Relaxed structures: GeNb3C3Sn

Biaxial strain was applied to GeNb3C3Sn in the (001) plane. Positive strain is tensile. Indices refer to the conventional cell of the ordered crystal (Pmm2). The atoms and the rest of the lattice relaxed, so that the only stress is the imposed one.

GeNb3C3Sn (Pmm2), +0.5% biaxial strain in the (001) plane, relaxed in r2SCAN+rVV10:
{"group": "Pmm2", "cell": {"a": 3.487, "b": 3.502, "c": 11.04}, "sites": [["C", "1a", 0, 0, 0.0005], ["C", "1d", 0.5, 0.5, 0.215], ["C", "1d", 0.5, 0.5, 0.7948], ["Ge", "1a", 0, 0, 0.4906], ["Nb", "1b", 0, 0.5, 0.1126], ["Nb", "1c", 0.5, 0, 0.3082], ["Nb", "1c", 0.5, 0, 0.9014], ["Sn", "1b", 0, 0.5, 0.677]]}

GeNb3C3Sn (Pmm2), +0.5% biaxial strain in the (001) plane, relaxed in rVV10:
{"group": "Pmm2", "cell": {"a": 3.533, "b": 3.534, "c": 11.252}, "sites": [["C", "1a", 0, 0, 0.0014], ["C", "1d", 0.5, 0.5, 0.213], ["C", "1d", 0.5, 0.5, 0.7986], ["Ge", "1a", 0, 0, 0.487], ["Nb", "1b", 0, 0.5, 0.1125], ["Nb", "1c", 0.5, 0, 0.3057], ["Nb", "1c", 0.5, 0, 0.903], ["Sn", "1b", 0, 0.5, 0.6787]]}

GeNb3C3Sn (Pmm2), +1% biaxial strain in the (001) plane, relaxed in r2SCAN+rVV10:
{"group": "Pmm2", "cell": {"a": 3.504, "b": 3.519, "c": 10.967}, "sites": [["C", "1a", 0, 0, 0.0005], ["C", "1d", 0.5, 0.5, 0.215], ["C", "1d", 0.5, 0.5, 0.7952], ["Ge", "1a", 0, 0, 0.4902], ["Nb", "1b", 0, 0.5, 0.1127], ["Nb", "1c", 0.5, 0, 0.3078], ["Nb", "1c", 0.5, 0, 0.9016], ["Sn", "1b", 0, 0.5, 0.6769]]}

GeNb3C3Sn (Pmm2), +1% biaxial strain in the (001) plane, relaxed in rVV10:
{"group": "Pmm2", "cell": {"a": 3.55, "b": 3.552, "c": 11.181}, "sites": [["C", "1a", 0, 0, 0.0014], ["C", "1d", 0.5, 0.5, 0.213], ["C", "1d", 0.5, 0.5, 0.799], ["Ge", "1a", 0, 0, 0.4867], ["Nb", "1b", 0, 0.5, 0.1126], ["Nb", "1c", 0.5, 0, 0.3052], ["Nb", "1c", 0.5, 0, 0.9032], ["Sn", "1b", 0, 0.5, 0.6788]]}

GeNb3C3Sn (Pmm2), +1.5% biaxial strain in the (001) plane, relaxed in r2SCAN+rVV10:
{"group": "Pmm2", "cell": {"a": 3.522, "b": 3.537, "c": 10.89}, "sites": [["C", "1a", 0, 0, 0.0005], ["C", "1d", 0.5, 0.5, 0.2151], ["C", "1d", 0.5, 0.5, 0.7955], ["Ge", "1a", 0, 0, 0.4899], ["Nb", "1b", 0, 0.5, 0.1129], ["Nb", "1c", 0.5, 0, 0.3073], ["Nb", "1c", 0.5, 0, 0.9019], ["Sn", "1b", 0, 0.5, 0.6769]]}

GeNb3C3Sn (Pmm2), +1.5% biaxial strain in the (001) plane, relaxed in rVV10:
{"group": "Pmm2", "cell": {"a": 3.568, "b": 3.569, "c": 11.108}, "sites": [["C", "1a", 0, 0, 0.0015], ["C", "1d", 0.5, 0.5, 0.213], ["C", "1d", 0.5, 0.5, 0.7995], ["Ge", "1a", 0, 0, 0.4863], ["Nb", "1b", 0, 0.5, 0.1128], ["Nb", "1c", 0.5, 0, 0.3046], ["Nb", "1c", 0.5, 0, 0.9035], ["Sn", "1b", 0, 0.5, 0.6789]]}

GeNb3C3Sn (Pmm2), +1.5% biaxial strain in the (001) plane, other dimensions held, relaxed in r2SCAN+rVV10:
{"group": "Pmm2", "cell": {"a": 3.522, "b": 3.537, "c": 11.11}, "sites": [["C", "1a", 0, 0, 0.0006], ["C", "1d", 0.5, 0.5, 0.2142], ["C", "1d", 0.5, 0.5, 0.7965], ["Ge", "1a", 0, 0, 0.4894], ["Nb", "1b", 0, 0.5, 0.1126], ["Nb", "1c", 0.5, 0, 0.3064], ["Nb", "1c", 0.5, 0, 0.9022], ["Sn", "1b", 0, 0.5, 0.6781]]}

GeNb3C3Sn (Pmm2), +1.5% biaxial strain in the (001) plane, other dimensions held, relaxed in rVV10:
{"group": "Pmm2", "cell": {"a": 3.568, "b": 3.569, "c": 11.32}, "sites": [["C", "1a", 0, 0, 0.0017], ["C", "1d", 0.5, 0.5, 0.212], ["C", "1d", 0.5, 0.5, 0.8008], ["Ge", "1a", 0, 0, 0.4853], ["Nb", "1b", 0, 0.5, 0.1125], ["Nb", "1c", 0.5, 0, 0.3036], ["Nb", "1c", 0.5, 0, 0.904], ["Sn", "1b", 0, 0.5, 0.68]]}
